Relaxed structures: BVO4

In BVO4, one O atom in 16 was replaced by N or F. All runs used one cell of 24 atoms, in which the atoms and the lattice relaxed.

BVO4 (I-4), relaxed in PBEsol (Quantum ESPRESSO):
{"group": "I-4", "cell": {"a": 4.973, "c": 7.246}, "sites": [["B", "2c", 0, 0.5, 0.25], ["O", "8g", 0.0712, 0.2708, 0.1344], ["V", "2a", 0, 0, 0]]}

F substituting for O in BVO4 (I-4), 1 in 16, spin-polarized, relaxed in PBEsol (Quantum ESPRESSO) (doubtful):
24
Lattice="4.8833 4.8984 0.0806 -4.8823 4.898 -0.0057 4.9474 0.0549 7.3513" pbc="T T T"
O -3.539 5.383 0.942
O 1.34 5.234 0.995
O -1.341 4.44 1.054
O 3.587 4.427 1.064
B -2.431 5.035 1.755
B 2.457 4.902 1.871
O 2.878 6.066 2.626
O 2.847 1.141 2.678
O 2.049 3.827 2.775
F 1.876 8.767 2.752
V 2.492 2.479 3.704
V 2.548 7.308 3.757
O 3.885 2.847 4.601
O 1.204 2.072 4.73
O 1.222 6.875 4.803
O 3.84 7.831 4.777
B 4.959 2.461 5.523
B 4.939 7.417 5.609
O 4.455 1.394 6.409
O 5.285 3.627 6.358
O 5.374 8.545 6.44
O 4.53 6.3 6.476
V 4.94 0.066 7.342
V 4.934 4.927 7.386
